Crystal record: TlCuF3 (I4/mcm)

The starting structure is a calculated one from the Alexandria database (agm003062798).

Method
Our DFT code relaxed the cell in r2SCAN, with our DFT code's soft PAW datasets, plane waves to 500 eV, Gaussian smearing of 0.1 eV. A copy was also relaxed with PBEsol (our DFT code) and the machine-learned potential SevenNet-l3i5.

Computing times, on virtual CPUs of a shared AMD EPYC server
Method | k-points | One run
r2SCAN (our DFT code) | 7×7×7 | 41 s on 1 CPU
r2SCAN (VASP) | 7×7×7 | not given
PBEsol (our DFT code) | 7×7×7 | 26 s on 1 CPU
r2SCAN+rVV10+SOC (our DFT code) | 7×7×7 | 58 s on 2 CPUs
HSE06 (our DFT code) | 7×7×7 | 37 s on 8 CPUs
SevenNet-l3i5 | n/a | under 1 s on 1 CPU
PBEsol+DMFT (w2dynamics) | 8×8×8 | not given
One run is the wall time to compute the 10-atom cell from scratch, at fixed geometry with those k-points, plus any analysis of its bands, orbitals and charges, which differs between methods. DMFT's k-points and times are for primitive cells, which can have fewer atoms, and one run covers its bands and all the iterations of its loop.

The density of states is a broadened average over interpolated bands, and can be 20% or more from the value at the Fermi level itself.

Structure
data_TlCuF3
_symmetry_space_group_name_H-M 'I4/mcm'
_symmetry_Int_Tables_number 140
_cell_length_a 6.021
_cell_length_b 6.021
_cell_length_c 7.848
_cell_angle_alpha 90
_cell_angle_beta 90
_cell_angle_gamma 90
loop_
_atom_site_label
_atom_site_fract_x
_atom_site_fract_y
_atom_site_fract_z
F1 0 0.5 0.25
F2 0.2208 0.2792 0
Cu1 0 0.5 0
Tl1 0 0 0.25

Properties
Property | r2SCAN | PBEsol | SevenNet-l3i5
Formation energy (eV/atom) | −1.845 | −1.599 | −1.686
Volume per atom (Å³) | 14.23 | 13.97 | 15.03
Bulk modulus (GPa) | n/a | n/a | 36
Density of states at E_F (states/eV per atom) | 0.25 | 0.26 | n/a
Highest phonon at Γ (cm⁻¹) | n/a | 459 | 427

It has no band gap in r2SCAN, and the states at the Fermi level are mainly Cu d and F p. Dynamical mean-field theory (PBEsol+DMFT in w2dynamics; U = 9.4 eV and J = 0.98 eV on Cu d; a static U of 12 eV on F p) describes the paramagnet at 600 K. Such results depend on U and J, and a gap is typically 0.6 eV off. The paramagnet is an insulator, whose states are 0% Cu d just below the gap and 93% just above. It has a gap of about 3.8 eV and unscreened d moments of up to 1.0 μB.

Stability
At 0 K, PBEsol finds almost no stiffness against one strain.